Crystal record: MgMn3Zn4O8 (Cm)

The starting structure is that of MgZn7O8 (P3m1), with the Zn on one of its sites replaced by Mn.

Method
VASP relaxed the atoms and the lattice in PBE+U, with PBE PAW potentials (O, Mg, Mn_pv, Zn), a 520 eV cutoff, Gaussian smearing of 0.05 eV, U = 3.9 eV on Mn d and 4×4×4 k-points along the computed cell's own vectors. r2SCAN was run once at that geometry, with no U, from the same starting spins. The spins are collinear and spin–orbit coupling is left out, so no moment has an orbital part. An atom's moment is the part within a sphere round it, so the atoms' moments needn't add up to the cell's. In a test, such moments on V to Ni lay typically 0.2 to 0.4 μB from measured ordered moments. In a test, a search of spin orders like the one below ended with antiparallel spins for three in four known antiferromagnets, and with parallel ones for seven in eight ferromagnets.

Computing times, on virtual CPUs of a shared Intel Xeon server
Method | k-points | Work | Runs | Total CPU time
PBE+U (VASP) | 4×4×4 | 1 cell of 16 atoms, relaxed | 5 | 40 min
r2SCAN (VASP) | 4×4×4 | 1 cell of 16 atoms, fixed geometry | 1 | 23 min
A total includes any relaxation, mostly from another method's geometry, and further runs for band edges, spin states, other properties or references, whose cells and meshes can differ.

The relaxed crystal lies within 0.1 Å of the higher symmetry P3m1. In a test of crystals so near a higher symmetry, about one in twenty had stopped over 1 meV per atom short of its minimum. The PBE+U formation energy is against the pure elements, each relaxed by the same method but with no U on Mn. It includes the fitted corrections of Wang et al. (2021) that the Materials Project uses: −0.687 eV for each O and −1.668 eV for each Mn. In a test on known compounds, such values lay typically 0.05 eV per atom from measured enthalpies, and over 0.18 in one case of ten. It doesn't show whether the crystal is stable against other compounds.

Structure
The crystal is monoclinic (Cm). Its 16-atom cell in POSCAR format:
MgMn3Zn4O8
1.0
6.6801 0.0164 0.0035
-3.3258 5.7933 -0.0035
0.0028 -0.0016 5.3568
O Mg Mn Zn
8 1 3 4
Direct
0.9998 0.0002 0.8715
0.6663 0.3337 0.3738
0.0006 0.5004 0.891
0.4992 0.5008 0.8906
0.4996 0.9994 0.891
0.1609 0.8391 0.3743
0.6793 0.8395 0.375
0.1605 0.3207 0.375
0.0001 0.9998 0.4965
0.4993 0.9979 0.4973
0.0021 0.5007 0.4973
0.4982 0.5018 0.4961
0.165 0.835 0.0008
0.6707 0.8351 0.0006
0.1649 0.3293 0.0006
0.6666 0.3334 0.0007

Spin moments in μB, in the same order of atoms:
PBE+U: 0.00 0.03 0.02 −0.02 0.02 0.05 0.00 0.00 0.00 4.56 4.56 −4.53 0.01 0.00 0.00 0.00
r2SCAN: 0.00 0.04 0.04 −0.04 0.04 0.09 0.00 0.00 0.00 4.44 4.44 −4.40 0.01 0.00 0.00 0.01

Results
Property | Method and value
Net spin moment of the 16-atom cell | PBE+U gives 5.00 μB, r2SCAN gives 5.00 μB
Formation energy | PBE+U gives −1.996 eV/atom
Volume | PBE+U gives 12.97 Å³ per atom

In PBE+U the state given has antiparallel spins that don't cancel, and a gap at the computed k-points. Its spins started with sizes of 5 μB on Mn. The crystal was first relaxed from a start with parallel spins, and one other pattern of signs was then tried at that geometry. That lay 57 meV per atom of Mn below the first state, so it was relaxed in its turn and is the one given. The first had parallel spins, with a net moment of 15.00 μB for this cell. An order that wasn't tried may lie lower. The relaxation kept the symmetry of the atoms and their starting spins. Any distortions of under 0.02 Å were then averaged out. The crystal started in the space group P3m1 and ended in Cm. That change may belong to this one state at 0 K, and need not be seen in a sample.